Relaxed structures: C4H5N3O2

Hydrostatic pressure was applied to C4H5N3O2. The atoms and the lattice relaxed at each pressure.

C4H5N3O2 (P1), relaxed in r2SCAN+D3(BJ)-ATM (our DFT code):
14
Lattice="0.8666 0.4689 3.8211 5.669 -0.0051 0.0032 0.0041 6.0564 -0.0098" pbc="T T T"
H 3.25 1.94 0.371
H 2.136 0.597 0.703
H 5.559 1.25 1.144
C 2.647 1.451 1.134
C 5.961 2.145 1.594
N 1.64 2.375 1.635
H 3.278 1.111 1.951
N 5.277 3.133 2.12
C 1.842 3.58 2.222
H 2.824 3.999 2.379
C 6.233 4.016 2.517
N 5.885 5.222 3.167
O 4.696 5.486 3.335
O 1.14 5.965 3.533

C4H5N3O2 (P1), at 2 GPa, relaxed in HSE06+D3 (VASP):
14
Lattice="0.8557 0.5156 3.7476 5.5082 -0.0145 0.028 -0.0061 5.8517 0.093" pbc="T T T"
H 3.208 1.866 0.361
H 2.073 0.552 0.694
H 5.382 1.202 1.141
C 2.599 1.394 1.127
C 5.781 2.088 1.608
N 1.614 2.329 1.625
H 3.218 1.032 1.943
N 5.099 3.058 2.154
C 1.815 3.52 2.23
H 2.794 3.939 2.396
C 6.049 3.934 2.564
N 5.691 5.105 3.248
O 4.5 5.342 3.431
O 1.091 5.859 3.609

C4H5N3O2 (P1), at 2 GPa, relaxed in rVV10 (our DFT code):
14
Lattice="0.8147 0.5053 3.6091 5.5027 -0.0136 -0.0334 -0.0044 5.9765 0.0613" pbc="T T T"
H 3.205 1.871 0.286
H 2.07 0.544 0.661
H 5.351 1.198 1.055
C 2.6 1.405 1.069
C 5.748 2.107 1.494
N 1.601 2.361 1.552
H 3.229 1.069 1.897
N 5.054 3.106 2.005
C 1.797 3.592 2.106
H 2.781 4.028 2.249
C 6.011 4.012 2.373
N 5.643 5.211 3.027
O 4.43 5.452 3.215
O 1.062 5.998 3.43

C4H5N3O2 (P1), at 4 GPa, relaxed in HSE06+D3 (VASP):
14
Lattice="0.8165 0.4815 3.5076 5.4059 -0.0227 -0.0047 -0.0162 5.9607 0.0192" pbc="T T T"
H 3.166 1.823 0.265
H 2.029 0.526 0.66
H 5.254 1.18 1.042
C 2.56 1.384 1.05
C 5.649 2.086 1.467
N 1.581 2.343 1.505
H 3.179 1.055 1.877
N 4.963 3.085 1.949
C 1.778 3.571 2.03
H 2.753 4.005 2.173
C 5.908 3.986 2.305
N 5.539 5.18 2.929
O 4.346 5.414 3.099
O 1.031 5.968 3.292

C4H5N3O2 (P1), at 4 GPa, relaxed in rVV10 (our DFT code):
14
Lattice="0.783 0.5152 3.4911 5.4143 -0.0213 -0.0606 -0.0133 5.9331 0.0836" pbc="T T T"
H 3.163 1.833 0.238
H 2.025 0.519 0.641
H 5.24 1.168 0.996
C 2.562 1.382 1.031
C 5.634 2.081 1.426
N 1.572 2.349 1.501
H 3.191 1.054 1.86
N 4.938 3.083 1.924
C 1.766 3.589 2.032
H 2.747 4.032 2.166
C 5.892 3.997 2.274
N 5.52 5.188 2.923
O 4.306 5.416 3.131
O 1.021 5.994 3.34

C4H5N3O2 (P1), at 4 GPa, relaxed in r2SCAN+D3(BJ)-ATM (our DFT code):
14
Lattice="0.7683 0.4552 3.3687 5.4064 -0.0125 -0.0802 -0.0047 6.0915 -0.0466" pbc="T T T"
H 3.138 1.846 0.182
H 2.011 0.539 0.607
H 5.228 1.192 0.956
C 2.542 1.406 0.974
C 5.622 2.116 1.34
N 1.558 2.37 1.425
H 3.173 1.097 1.798
N 4.935 3.138 1.781
C 1.756 3.626 1.889
H 2.732 4.07 1.995
C 5.884 4.058 2.085
N 5.524 5.28 2.662
O 4.332 5.527 2.845
O 1.027 6.071 3.055

C4H5N3O2 (P1), at 6 GPa, relaxed in HSE06+D3 (VASP):
14
Lattice="0.7851 0.4652 3.3594 5.3296 -0.0238 -0.0332 -0.018 6.0052 -0.022" pbc="T T T"
H 3.136 1.798 0.204
H 1.99 0.516 0.624
H 5.159 1.167 0.975
C 2.528 1.376 0.994
C 5.551 2.085 1.373
N 1.557 2.349 1.427
H 3.143 1.055 1.825
N 4.863 3.096 1.821
C 1.752 3.595 1.905
H 2.724 4.039 2.03
C 5.806 4.011 2.143
N 5.432 5.214 2.735
O 4.238 5.443 2.908
O 0.996 6.018 3.103

C4H5N3O2 (P1), at 6 GPa, relaxed in rVV10 (our DFT code):
14
Lattice="0.7595 0.4944 3.3509 5.3466 -0.0269 -0.0782 -0.0203 5.9863 0.0353" pbc="T T T"
H 3.133 1.804 0.181
H 1.991 0.503 0.62
H 5.157 1.153 0.94
C 2.533 1.372 0.983
C 5.548 2.077 1.345
N 1.551 2.354 1.429
H 3.162 1.059 1.816
N 4.85 3.093 1.803
C 1.743 3.613 1.91
H 2.72 4.066 2.029
C 5.8 4.02 2.12
N 5.424 5.222 2.736
O 4.21 5.448 2.945
O 0.989 6.047 3.15

C4H5N3O2 (P1), at 6 GPa, relaxed in r2SCAN+D3(BJ)-ATM (our DFT code):
14
Lattice="0.7462 0.4658 3.2898 5.3351 -0.0195 -0.0962 -0.0128 6.0415 -0.0265" pbc="T T T"
H 3.105 1.817 0.152
H 1.977 0.518 0.595
H 5.14 1.165 0.916
C 2.513 1.385 0.95
C 5.531 2.091 1.297
N 1.537 2.355 1.395
N 4.843 3.113 1.728
H 3.145 1.08 1.772
C 1.732 3.615 1.843
H 2.705 4.064 1.946
C 5.789 4.036 2.023
N 5.425 5.251 2.602
O 4.233 5.488 2.799
O 0.995 6.055 3.003

C4H5N3O2 (P1), at 8 GPa, relaxed in HSE06+D3 (VASP):
14
Lattice="0.7605 0.467 3.2778 5.2698 -0.0266 -0.0561 -0.0214 5.9854 -0.0218" pbc="T T T"
H 3.106 1.778 0.168
H 1.959 0.503 0.602
H 5.083 1.15 0.929
C 2.501 1.362 0.962
C 5.473 2.071 1.319
N 1.537 2.341 1.389
H 3.116 1.045 1.791
N 4.783 3.085 1.754
C 1.73 3.594 1.847
H 2.7 4.042 1.964
C 5.725 4.004 2.062
N 5.349 5.205 2.646
O 4.156 5.427 2.831
O 0.97 6.02 3.024

C4H5N3O2 (P1), at 8 GPa, relaxed in rVV10 (our DFT code):
14
Lattice="0.7407 0.4976 3.2818 5.2921 -0.0304 -0.0934 -0.0245 5.9629 0.0393" pbc="T T T"
H 3.106 1.781 0.152
H 1.963 0.489 0.608
H 5.091 1.137 0.903
C 2.51 1.358 0.959
C 5.479 2.062 1.303
N 1.535 2.346 1.398
H 3.139 1.049 1.79
N 4.779 3.081 1.751
C 1.725 3.61 1.863
H 2.699 4.068 1.977
C 5.727 4.011 2.057
N 5.35 5.209 2.669
O 4.137 5.429 2.888
O 0.967 6.043 3.087

C4H5N3O2 (P1), at 8 GPa, relaxed in r2SCAN+D3(BJ) (our DFT code):
14
Lattice="0.7259 0.472 3.2178 5.2707 -0.0238 -0.1114 -0.0179 6.004 -0.0156" pbc="T T T"
H 3.075 1.791 0.123
H 1.946 0.501 0.583
H 5.062 1.146 0.875
C 2.487 1.368 0.925
C 5.45 2.071 1.254
N 1.518 2.344 1.364
H 3.119 1.065 1.745
N 4.76 3.095 1.676
C 1.712 3.608 1.798
H 2.682 4.061 1.898
C 5.703 4.021 1.962
N 5.338 5.23 2.539
O 4.146 5.459 2.752
O 0.969 6.044 2.947

C4H5N3O2 (P1), at 8 GPa, relaxed in r2SCAN+D3(BJ)-ATM (our DFT code):
14
Lattice="0.7301 0.4705 3.2241 5.2776 -0.0247 -0.1062 -0.019 6.01 -0.019" pbc="T T T"
H 3.079 1.793 0.128
H 1.95 0.503 0.585
H 5.071 1.146 0.883
C 2.49 1.369 0.929
C 5.459 2.073 1.261
N 1.521 2.345 1.367
N 4.769 3.096 1.682
H 3.121 1.066 1.75
C 1.714 3.609 1.801
H 2.684 4.062 1.902
C 5.713 4.022 1.969
N 5.347 5.232 2.545
O 4.156 5.463 2.753
O 0.972 6.046 2.95
